Relaxed structures: Y3TiCo8

In Y3TiCo8, every Ti atom was replaced by V or Ta. Each began in the structure of Y3TiCo8, and the atoms and the lattice relaxed within its symmetry.

Y3TiCo8 (R3m), spin-polarized, relaxed in PBEsol (GPAW):
{"group": "R3m", "cell": {"a": 4.908, "c": 24.031}, "sites": [["Co", "3a", 0, 0, 0.3137], ["Co", "3a", 0, 0, 0.8142], ["Co", "9b", 0.0034, 0.5017, 0.5671], ["Co", "9b", 0.1692, 0.3384, 0.3946], ["Ti", "3a", 0, 0, 0.6275], ["Y", "3a", 0, 0, 0.0003], ["Y", "3a", 0, 0, 0.1268], ["Y", "3a", 0, 0, 0.5042]]}

Y3VCo8 (R3m), spin-polarized, relaxed in PBEsol (GPAW) (doubtful):
{"group": "R3m", "cell": {"a": 4.893, "c": 24.047}, "sites": [["Co", "3a", 0, 0, 0.1859], ["Co", "3a", 0, 0, 0.6863], ["Co", "9b", 0.0042, 0.5021, 0.9391], ["Co", "9b", 0.1695, 0.3389, 0.7659], ["V", "3a", 0, 0, 0.3727], ["Y", "3a", 0, 0, 0.0004], ["Y", "3a", 0, 0, 0.4946], ["Y", "3a", 0, 0, 0.8734]]}

Y3VCo8 (R3m), spin-polarized, relaxed in r2SCAN (VASP) (doubtful):
{"group": "R3m", "cell": {"a": 4.983, "c": 24.677}, "sites": [["Co", "3a", 0, 0, 0.1835], ["Co", "3a", 0, 0, 0.6894], ["Co", "9b", 0.0045, 0.5023, 0.938], ["Co", "9b", 0.1684, 0.3368, 0.7664], ["V", "3a", 0, 0, 0.3748], ["Y", "3a", 0, 0, 0.0014], ["Y", "3a", 0, 0, 0.4931], ["Y", "3a", 0, 0, 0.8727]]}

Y3TaCo8 (R3m), spin-polarized, relaxed in r2SCAN (VASP) (doubtful):
{"group": "R3m", "cell": {"a": 4.988, "c": 24.411}, "sites": [["Co", "3a", 0, 0, 0.1862], ["Co", "3a", 0, 0, 0.6858], ["Co", "9b", 0.0053, 0.5027, 0.9392], ["Co", "9b", 0.1688, 0.3376, 0.7655], ["Ta", "3a", 0, 0, 0.374], ["Y", "3a", 0, 0, 0.4977], ["Y", "3a", 0, 0, 0.8723], ["Y", "3a", 0, 0, 0.9981]]}
